Relaxed structures: Pb2SSe

One point defect at a time was put into Pb2SSe: S-on-Se antisite; Pb-on-Se antisite. The perfect cell has 32 atoms. Its lattice was held, and the atoms relaxed.

Pb2SSe (P4/nmm), relaxed in PBE (CP2K):
{"group": "P4/nmm", "origin": 2, "cell": {"a": 4.32, "c": 12.246}, "sites": [["Pb", "2c", 0.25, 0.25, 0.3697], ["Pb", "2c", 0.25, 0.25, 0.8794], ["S", "2c", 0.25, 0.25, 0.1232], ["Se", "2c", 0.25, 0.25, 0.6262]]}

A neutral S-on-Se antisite in Pb2SSe (P4/nmm), 32-atom cell, relaxed in PBEsol (VASP):
{"group": "I4mm", "cell": {"a": 8.489, "c": 24.068}, "sites": [["Pb", "2a", 0, 0, 0.187], ["Pb", "2a", 0, 0, 0.4375], ["Pb", "2a", 0, 0, 0.6856], ["Pb", "2a", 0, 0, 0.9397], ["Pb", "4b", 0, 0.5, 0.1854], ["Pb", "4b", 0, 0.5, 0.4405], ["Pb", "8c", 0.2462, 0.2462, 0.3099], ["Pb", "8c", 0.2499, 0.2499, 0.5648], ["S", "2a", 0, 0, 0.0644], ["S", "2a", 0, 0, 0.3115], ["S", "2a", 0, 0, 0.5622], ["S", "4b", 0, 0.5, 0.0635], ["S", "8c", 0.2499, 0.2499, 0.1868], ["Se", "2a", 0, 0, 0.812], ["Se", "4b", 0, 0.5, 0.3122], ["Se", "8c", 0.25, 0.25, 0.4378]]}

A neutral S-on-Se antisite in Pb2SSe (P4/nmm), 32-atom cell, relaxed in PBE (CP2K):
{"group": "I4mm", "cell": {"a": 8.64, "c": 24.493}, "sites": [["Pb", "2a", 0, 0, 0.1869], ["Pb", "2a", 0, 0, 0.4379], ["Pb", "2a", 0, 0, 0.6858], ["Pb", "2a", 0, 0, 0.9395], ["Pb", "4b", 0, 0.5, 0.1854], ["Pb", "4b", 0, 0.5, 0.4404], ["Pb", "8c", 0.2464, 0.2464, 0.31], ["Pb", "8c", 0.25, 0.25, 0.5648], ["S", "2a", 0, 0, 0.0643], ["S", "2a", 0, 0, 0.3114], ["S", "2a", 0, 0, 0.5624], ["S", "4b", 0, 0.5, 0.0634], ["S", "8c", 0.2499, 0.2499, 0.1868], ["Se", "2a", 0, 0, 0.8118], ["Se", "4b", 0, 0.5, 0.3119], ["Se", "8c", 0.2499, 0.2499, 0.4379]]}

A neutral Pb-on-Se antisite in Pb2SSe (P4/nmm), 32-atom cell, spin-polarized, relaxed in PBEsol (VASP):
{"group": "I4mm", "cell": {"a": 8.489, "c": 24.068}, "sites": [["Pb", "2a", 0, 0, 0.1849], ["Pb", "2a", 0, 0, 0.3165], ["Pb", "2a", 0, 0, 0.4457], ["Pb", "2a", 0, 0, 0.6839], ["Pb", "2a", 0, 0, 0.9424], ["Pb", "4b", 0, 0.5, 0.1846], ["Pb", "4b", 0, 0.5, 0.4391], ["Pb", "8c", 0.2449, 0.2449, 0.8081], ["Pb", "8c", 0.2493, 0.2493, 0.0643], ["S", "2a", 0, 0, 0.0631], ["S", "2a", 0, 0, 0.5662], ["S", "4b", 0, 0.5, 0.0632], ["S", "8c", 0.2495, 0.2495, 0.6859], ["Se", "2a", 0, 0, 0.8123], ["Se", "4b", 0, 0.5, 0.3119], ["Se", "8c", 0.2499, 0.2499, 0.9385]]}

A neutral Pb-on-Se antisite in Pb2SSe (P4/nmm), 32-atom cell, spin-polarized, relaxed in PBE (CP2K):
{"group": "I4mm", "cell": {"a": 8.64, "c": 24.493}, "sites": [["Pb", "2a", 0, 0, 0.1842], ["Pb", "2a", 0, 0, 0.3159], ["Pb", "2a", 0, 0, 0.4449], ["Pb", "2a", 0, 0, 0.6833], ["Pb", "2a", 0, 0, 0.9421], ["Pb", "4b", 0, 0.5, 0.1843], ["Pb", "4b", 0, 0.5, 0.4386], ["Pb", "8c", 0.2453, 0.2453, 0.8077], ["Pb", "8c", 0.2494, 0.2494, 0.0639], ["S", "2a", 0, 0, 0.063], ["S", "2a", 0, 0, 0.5659], ["S", "4b", 0, 0.5, 0.0639], ["S", "8c", 0.2495, 0.2495, 0.6865], ["Se", "2a", 0, 0, 0.8121], ["Se", "4b", 0, 0.5, 0.3123], ["Se", "8c", 0.25, 0.25, 0.9396]]}
